Trigonal LiInF4 from first principles

This crystal was modelled from NaInF4 (R-3m; itself made from CaF2 by substitution) by replacing Na by Li.

Structure relaxed by PBE in the program VASP. Also run on that structure: the hybrid HSE06@PBE (GPAW). Relaxed separately: the machine-learned potential SevenNet-l3i5 and PBEsol+D3(BJ) (GPAW).

Computing times, on virtual CPUs of a shared server
Method | k-points | One run
PBE (VASP) | 8×8×8 | not given
PBEsol+D3(BJ) (GPAW) | 8×8×8 | 2.1 min on 2 CPUs
HSE06@PBE (GPAW) | 4×4×4 | 3.2 min on 2 CPUs
SevenNet-l3i5 | n/a | under 1 s on 1 CPU
One run is the wall time to compute the 6-atom cell from scratch, at fixed geometry with those k-points, plus any analysis of its bands, orbitals and charges, which differs between methods.

A machine-learned potential finds that this structure, once disturbed, distorts and gains at least 46 meV per atom.

Property | Method and value
Band gap (eV) | PBE gives 3.83, HSE06@PBE gives 5.91, PBEsol+D3(BJ) gives 4.04
Formation energy (eV/atom) | PBE gives −2.557, SevenNet-l3i5 gives −2.600, PBEsol+D3(BJ) gives −2.588
Volume per atom (Å³) | PBE gives 12.16, SevenNet-l3i5 gives 12.31, PBEsol+D3(BJ) gives 11.25
Bulk modulus (GPa) | PBE gives 62, SevenNet-l3i5 gives 57
Harmonic-mean electron mass (m_e) | PBE gives 0.581
Mean electronic permittivity | PBE gives 2.45
Shear modulus (GPa) | PBE gives 17, SevenNet-l3i5 gives 16

In PBE the gap is indirect; the valence edge is mainly F p; the conduction edge is mainly In s and F p.

At 0 K, PBE finds it unstable, with imaginary vibration at the zone centre (down to 152i cm⁻¹).

The crystal is trigonal (R-3m). Its primitive cell in POSCAR format:
LiInF4
1.0
-3.8493 0 0
1.9247 -3.3336 0
1.9247 1.1112 5.6861
F Li In
4 1 1
Direct
0.2398 0.1199 0.3598
0.7355 0.3678 0.1033
0.2645 0.6322 0.8967
0.7602 0.8801 0.6402
0 0.5 0.5
0 0 0

Li has 8 F at 2.26 to 2.36 Å; In has 8 F at 2.05 to 2.30 Å.